Relaxed structures: CsCuCl3

In CsCuCl3, every Cu atom was replaced by Mg, Co or Pd. Each began in the structure of CsCuCl3, and the atoms and the lattice relaxed within its symmetry.

CsPdCl3 (P63/mmc), relaxed in PBE (VASP):
{"group": "P6_3/mmc", "cell": {"a": 7.358, "c": 6.113}, "sites": [["Cl", "6h", 0.1589, 0.3179, 0.25], ["Cs", "2d", "1/3", "2/3", 0.75], ["Pd", "2a", 0, 0, 0]]}

CsPdCl3 (P63/mmc), held on the lattice of CsCuCl3, relaxed in PBE (VASP):
{"group": "P6_3/mmc", "cell": {"a": 7.343, "c": 6.038}, "sites": [["Cl", "6h", 0.16, 0.3199, 0.25], ["Cs", "2d", "1/3", "2/3", 0.75], ["Pd", "2a", 0, 0, 0]]}
